Relaxed structures: AlCu

In AlCu, one Al atom in 16 was replaced by Zn or Sn. All runs used one cell of 32 atoms, in which the atoms and the lattice relaxed.

Zn substituting for Al in AlCu (R-3m), 1 in 16, relaxed in PBE (VASP):
{"group": "R-3m", "cell": {"a": 11.107, "c": 12.375}, "sites": [["Al", "9d", 0, 0.5, 0.5], ["Al", "18g", 0, 0.249, 0.5], ["Al", "18h", 0.0835, 0.1669, 0.1662], ["Cu", "3a", 0, 0, 0], ["Cu", "9e", 0, 0.5, 0], ["Cu", "18f", 0, 0.2505, 0], ["Cu", "18h", 0.0835, 0.167, 0.6681], ["Zn", "3b", 0, 0, 0.5]]}

Sn substituting for Al in AlCu (R-3m), 1 in 16, relaxed in PBE (VASP):
{"group": "R-3m", "cell": {"a": 11.271, "c": 12.347}, "sites": [["Al", "9d", 0, 0.5, 0.5], ["Al", "18g", 0, 0.257, 0.5], ["Al", "18h", 0.0827, 0.1654, 0.168], ["Cu", "3a", 0, 0, 0], ["Cu", "9e", 0, 0.5, 0], ["Cu", "18f", 0, 0.2464, 0], ["Cu", "18h", 0.0894, 0.1787, 0.6693], ["Sn", "3b", 0, 0, 0.5]]}
